Crystal record: CuAgZnSiSTe3 (P1)

CuAgZnSiSTe3 was built from Cu2ZnSiSTe3 (Cm) by replacing 50% of the Cu by Ag in an ordered pattern.

We optimised the atoms and lattice with plane-wave HSE06 in our DFT code. For comparison we relaxed it with r2SCAN (our DFT code) and the machine-learned potential PET-MAD-S 1.6.

Computing times, on virtual CPUs of a shared AMD EPYC server
Method | k-points | One run
HSE06 (our DFT code) | 5×5×5 | 3 min on 4 CPUs
r2SCAN (our DFT code) | 5×5×5 | 3.2 min on 1 CPU
LAK (VASP) | 5×5×5 | not given
rMS-RPBEl (VASP) | 5×5×5 | not given
HISS (our DFT code) | 3×3×3 | 2.6 min on 1 CPU
PET-MAD-S 1.6 | n/a | under 1 s on 1 CPU
One run is the wall time to compute the 8-atom cell from scratch, at fixed geometry with those k-points, plus any analysis of its bands, orbitals and charges, which differs between methods. Semilocal runs correct the energies, forces and stresses of HISS (our DFT code) for a coarse k-mesh, and a single run's time leaves them out.

Spin-orbit coupling is left out of the properties listed below, though the crystal holds Te. The formation energy's elemental references include the S8 molecule.

The crystal is triclinic (P1). Its primitive cell in extended XYZ format, in Å:
8
Lattice="4.1074 -4.1901 0.0269 4.1373 4.2199 -0.0267 -4.0363 -0.0512 6.0062" pbc="T T T"
Si -1.846 -0.026 2.784
S -0.078 -0.135 1.526
Ag 0.062 -2.377 6.017
Cu 0.084 2.287 5.985
Zn 2.024 -0.011 2.793
Te 4.325 0.112 1.308
Te 2.23 -2.194 4.318
Te 2.057 2.199 4.285

Property | HSE06 | r2SCAN | PET-MAD-S 1.6
Band gap (eV) | 1.15 | 0.61 | n/a
Formation energy (eV/atom) | −0.345 | −0.288 | −0.306
Volume per atom (Å³) | 26.03 | 25.72 | 25.74
Bulk modulus (GPa) | n/a | n/a | 56
Shear modulus (GPa) | n/a | n/a | 22
Debye temperature from elasticity (K) | n/a | n/a | 225

In HSE06 the gap is direct. Local-orbital optB88-vdW in the program SIESTA disagrees on the band gap, giving 0.12 eV. The hybrid HISS in our DFT code disagrees on the band gap, giving 1.53 eV.

At 0 K, HSE06 finds no imaginary vibration at the zone centre. Its HSE06 energy of mixing from Cu2ZnSiSTe3 and Ag2ZnSiSTe3 in the Cm structure is +6 meV/atom.